Relaxed structures: ZrTi2C3

Films of ZrTi2C3 with (110) faces were cut to different thicknesses. Each has the bulk's composition, and bare surfaces. Indices refer to the conventional cell of the ordered crystal (I4/mmm). On the cubic axes of the simpler crystal in which Ti and Zr aren't told apart, (110) is of the type {100}. The in-plane lattice was held at the bulk's, and all atoms relaxed.

ZrTi2C3 (I4/mmm), relaxed in r2SCAN:
{"group": "I4/mmm", "cell": {"a": 3.174, "c": 13.367}, "sites": [["C", "2b", 0, 0, 0.5], ["C", "4e", 0, 0, 0.1722], ["Ti", "4e", 0, 0, 0.3293], ["Zr", "2a", 0, 0, 0]]}

The (110) surface of ZrTi2C3 (I4/mmm), 4.4 Å film, relaxed in r2SCAN:
12
Lattice="4.4887 0 0 -2.2443 6.6835 0 0 0 15.225" pbc="T T F"
C 0 0 6.512
Zr 2.244 0 6.456
Ti 0 2.259 6.629
C 2.244 2.289 6.565
C 0 4.394 6.565
Ti 2.244 4.425 6.629
Ti 2.244 2.259 8.596
Ti 0 4.425 8.596
C 2.244 0 8.713
C 0 2.289 8.66
C 2.244 4.394 8.66
Zr 0 0 8.769

The (110) surface of ZrTi2C3 (I4/mmm), 4.4 Å film, relaxed in PBEsol:
12
Lattice="4.4499 0 0 -2.2249 6.6282 0 0 0 15.225" pbc="T T F"
C 0 0 6.513
Zr 2.225 0 6.463
Ti 0 2.239 6.63
C 2.225 2.27 6.555
C 0 4.358 6.555
Ti 2.225 4.389 6.63
Ti 2.225 2.239 8.595
Ti 0 4.389 8.595
C 2.225 0 8.712
C 0 2.27 8.67
C 2.225 4.358 8.67
Zr 0 0 8.762

The (110) surface of ZrTi2C3 (I4/mmm), 6.7 Å film, relaxed in r2SCAN:
18
Lattice="4.4887 0 0 -2.2443 6.6835 0 0 0 17.45" pbc="T T F"
C 0 0 6.431
Zr 2.244 0 6.448
Ti 0 2.289 6.65
C 2.244 2.304 6.557
C 0 4.379 6.557
Ti 2.244 4.394 6.65
Zr 0 0 8.725
C 2.244 0 8.725
Ti 2.244 2.233 8.725
C 0 2.281 8.725
C 2.244 4.403 8.725
Ti 0 4.451 8.725
Ti 0 2.289 10.8
Ti 2.244 4.394 10.8
C 2.244 2.304 10.893
C 0 4.379 10.893
C 0 0 11.019
Zr 2.244 0 11.002

The (110) surface of ZrTi2C3 (I4/mmm), 6.7 Å film, relaxed in PBEsol:
18
Lattice="4.4499 0 0 -2.2249 6.6282 0 0 0 17.45" pbc="T T F"
C 0 0 6.441
Zr 2.225 0 6.465
C 2.225 2.282 6.56
C 0 4.346 6.56
Ti 0 2.264 6.661
Ti 2.225 4.364 6.661
Zr 0 0 8.725
C 2.225 0 8.725
Ti 2.225 2.215 8.725
C 0 2.262 8.725
Ti 0 4.413 8.725
C 2.225 4.366 8.725
Ti 0 2.264 10.789
Ti 2.225 4.364 10.789
C 2.225 2.282 10.89
C 0 4.346 10.89
C 0 0 11.009
Zr 2.225 0 10.985

The (110) surface of ZrTi2C3 (I4/mmm), 8.9 Å film, relaxed in r2SCAN:
24
Lattice="4.4887 0 0 -2.2443 6.6835 0 0 0 19.675" pbc="T T F"
C 0 0 6.407
Zr 2.244 0 6.419
C 2.244 2.308 6.548
C 0 4.376 6.548
Ti 0 2.293 6.655
Ti 2.244 4.391 6.655
Zr 0 0 8.715
C 2.244 0 8.677
C 0 2.287 8.737
Ti 2.244 2.255 8.744
Ti 0 4.429 8.744
C 2.244 4.397 8.737
Ti 0 2.255 10.931
C 2.244 2.287 10.938
C 0 4.397 10.938
Ti 2.244 4.429 10.931
C 0 0 10.998
Zr 2.244 0 10.96
Ti 2.244 2.293 13.02
Ti 0 4.391 13.02
C 0 2.308 13.127
C 2.244 4.376 13.127
Zr 0 0 13.256
C 2.244 0 13.268

The (110) surface of ZrTi2C3 (I4/mmm), 8.9 Å film, relaxed in PBEsol:
24
Lattice="4.4499 0 0 -2.2249 6.6282 0 0 0 19.675" pbc="T T F"
C 0 0 6.423
Zr 2.225 0 6.449
C 2.225 2.286 6.557
C 0 4.342 6.557
Ti 0 2.266 6.679
Ti 2.225 4.362 6.679
Zr 0 0 8.727
C 2.225 0 8.685
C 0 2.267 8.75
C 2.225 4.361 8.75
Ti 2.225 2.233 8.756
Ti 0 4.395 8.756
Zr 2.225 0 10.948
Ti 0 2.233 10.919
C 2.225 2.267 10.925
C 0 4.361 10.925
Ti 2.225 4.395 10.919
C 0 0 10.99
Ti 2.225 2.266 12.996
Ti 0 4.362 12.996
C 0 2.286 13.118
C 2.225 4.342 13.118
Zr 0 0 13.226
C 2.225 0 13.252
